Zn2Ga2N2SO (Pm)

This crystal was modelled from ZnGaNO (Pmc21) by replacing 50% of the O by S in an ordered pattern.

Structure relaxed by PBEsol in the program VASP. Relaxed separately: the hybrid HSE06 (VASP), the machine-learned potential SevenNet-l3i5 and r2SCAN (VASP).

Computing times, on virtual CPUs of a shared AMD EPYC server
Method | k-points | One run
PBEsol (VASP) | 8×5×5 | 3.5 min on 1 CPU
r2SCAN (VASP) | 8×5×5 | 2.6 min on 6 CPUs
HSEsol (VASP) | 5×3×3 | 8.4 min on 16 CPUs
HSE06 (VASP) | 5×3×3 | 7.8 min on 16 CPUs
SevenNet-l3i5 | n/a | under 1 s on 1 CPU
One run is the wall time to compute the 8-atom cell from scratch, at fixed geometry with those k-points, plus any analysis of its bands, orbitals and charges, which differs between methods. Semilocal runs correct the energies, forces and stresses of HSEsol (VASP) and HSE06 (VASP) for a coarse k-mesh, and a single run's time leaves them out.

The formation energy's elemental references include the S8 molecule. The HSE06 k-mesh is coarse, which can put its gap about 0.05 eV off.

data_Zn2Ga2N2SO
_symmetry_space_group_name_H-M 'Pm'
_symmetry_Int_Tables_number 6
_cell_length_a 5.522
_cell_length_b 3.276
_cell_length_c 5.885
_cell_angle_alpha 90
_cell_angle_beta 91.47
_cell_angle_gamma 90
loop_
_atom_site_label
_atom_site_fract_x
_atom_site_fract_y
_atom_site_fract_z
N1 0.3711 0 0.8298
N2 0.881 0 0.1763
S1 0.8541 0.5 0.6559
O1 0.355 0.5 0.3417
Zn1 0.0208 0 0.8762
Zn2 0.5186 0 0.1481
Ga1 0.4408 0.5 0.6716
Ga2 0.0017 0.5 0.3005

Ga has 2 N at 1.91 to 1.93, 1 O at 1.96 to 1.99 and 1 S at 2.26 to 2.29 Å.

Property | PBEsol | HSE06 | SevenNet-l3i5 | r2SCAN
Band gap (eV) | 0.26 | 1.45 | n/a | 0.72
Formation energy (eV/atom) | −0.709 | −0.719 | −0.639 | −0.803
Volume per atom (Å³) | 13.31 | 13.48 | 13.83 | 13.42
Bulk modulus (GPa) | 133 | n/a | 118 | n/a
Harmonic-mean electron mass (m_e) | n/a | 0.191 | n/a | 0.158
Harmonic-mean hole mass (m_e) | n/a | 0.49 | n/a | 0.44
Shear modulus (GPa) | 58 | n/a | 48 | n/a

The PBEsol gap is so narrow that the bands may be crossed or inverted.

At 0 K, PBEsol finds no imaginary vibration at the zone centre. Its PBEsol energy of mixing from ZnGaNO and ZnGaNS in the Pmc21 structure is +67 meV/atom.